Relaxed structures: LiH2N

In LiH2N, one Li atom in 8 (4-fold site) was replaced by Zn or Cd. All runs used one cell of 32 atoms, in which the atoms and the lattice relaxed.

Zn substituting for Li (4-fold site) in LiH2N (C2), 1 in 8, relaxed in PBEsol (VASP):
{"group": "C2", "cell": {"a": 7.311, "b": 10.19, "c": 7.307, "beta": 90.31}, "sites": [["H", "4c", 0.0121, 0.3716, 0.1322], ["H", "4c", 0.0253, 0.9041, 0.6489], ["H", "4c", 0.0339, 0.7951, 0.8115], ["H", "4c", 0.0591, 0.3081, 0.3292], ["H", "4c", 0.1306, 0.1289, 0.4742], ["H", "4c", 0.1465, 0.5918, 0.9827], ["H", "4c", 0.1695, 0.6943, 0.5481], ["H", "4c", 0.1969, 0.2035, 0.0434], ["Li", "2b", 0, 0.5009, 0.5], ["Li", "4c", 0.2276, 0.5072, 0.2569], ["Li", "4c", 0.2397, 0.25, 0.7398], ["Li", "4c", 0.2422, 0.4944, 0.7293], ["N", "4c", 0.0091, 0.387, 0.7295], ["N", "4c", 0.0301, 0.882, 0.2243], ["N", "4c", 0.2233, 0.1179, 0.9721], ["N", "4c", 0.2338, 0.6135, 0.4905], ["Zn", "2a", 0, 0.0001, 0]]}

Cd substituting for Li (4-fold site) in LiH2N (C2), 1 in 8, relaxed in PBEsol (VASP) (doubtful):
{"group": "C2", "cell": {"a": 7.383, "b": 10.186, "c": 7.645, "beta": 90.52}, "sites": [["Cd", "2a", 0, 0.9931, 0], ["H", "4c", 0.0073, 0.6298, 0.1416], ["H", "4c", 0.0344, 0.2019, 0.2062], ["H", "4c", 0.0495, 0.0935, 0.3622], ["H", "4c", 0.053, 0.6997, 0.6793], ["H", "4c", 0.1348, 0.3995, 0.023], ["H", "4c", 0.1362, 0.8755, 0.5063], ["H", "4c", 0.1659, 0.313, 0.455], ["H", "4c", 0.2173, 0.7829, 0.9824], ["Li", "2b", 0, 0.5102, 0.5], ["Li", "4c", 0.2065, 0.4899, 0.7475], ["Li", "4c", 0.2455, 0.2514, 0.7273], ["Li", "4c", 0.2478, 0.513, 0.2955], ["N", "4c", 0.0177, 0.6187, 0.276], ["N", "4c", 0.0269, 0.1178, 0.7474], ["N", "4c", 0.2278, 0.3925, 0.5155], ["N", "4c", 0.2475, 0.3692, 0.9541]]}
